SrAgGa (Imm2)

SrAgGa was built from SrAgIn (Imm2) by replacing In by Ga.

How was it computed?
We optimised the atoms and lattice with plane-wave r2SCAN in our DFT code, keeping the symmetry. For comparison we relaxed it with PBEsol (our DFT code).

Computing times, on virtual CPUs of a shared AMD EPYC server
Method | k-points | One run
r2SCAN (our DFT code) | 9×9×9 | 2 min on 1 CPU
PBEsol (our DFT code) | 9×9×9 | 85 s on 1 CPU
SCAN (VASP) | 9×9×9 | not given
HSE06 (our DFT code) | 7×7×7 | 3.1 min on 6 CPUs
HSEsol (our DFT code) | 7×7×7 | 3 min on 6 CPUs
One run is the wall time to compute the 6-atom cell from scratch, at fixed geometry with those k-points, plus any analysis of its bands, orbitals and charges, which differs between methods.

The plasma energy is the unscreened one, from the bands' slopes on the Fermi surface, which was sampled on a fine grid of its own, and not on the k-mesh. It is not the plasmon's energy, which is shifted by transitions between bands. Among metals that have been measured, Drude fits to optical data mostly come within 10% of such values for simple and noble metals. They are up to about 40% lower for transition metals and their compounds, and lower still for strongly correlated ones. The mean over directions is a root mean square. The resistivity is only the part that phonons cause in a perfect, ordered crystal, by the Boltzmann equation with harmonic phonons and no thermal expansion. In tests, half of 74 compounds measured 1.1 to 2 times r2SCAN's value, or 1.2 to 2.1 times PBEsol's, in part from their defects. A quarter measured more, carbides often several times as much, and a few about a third less than was computed. The mean over directions is the inverse of the mean conductivity, and is near a polycrystal's value.

Where are the atoms?
The crystal is orthorhombic, Imm2 (No. 44), with a = 4.784 Å, b = 7.672 Å, c = 7.953 Å. Its sites are Sr 2a (0, 0, 0.006), 2b (1/2, 0, 0.397); Ag 4d (0, 0.196, 0.613); Ga 4d (0, 0.327, 0.285).

What is known of its stability?
At 0 K, r2SCAN finds no imaginary vibration in a supercell of 48 atoms.

What does the calculation predict?
Method | Formation energy (eV/atom) | Volume per atom (Å³) | Resistivity from phonons at 300 K (mean over directions), in μΩ cm | Drude plasma energy (mean over directions), in eV
r2SCAN | −0.427 | 24.32 | 37.0 | 3.48
PBEsol | −0.408 | 23.45 | 34.5 | 3.48

It has no band gap in r2SCAN. It has none in HSE06 or HSEsol either.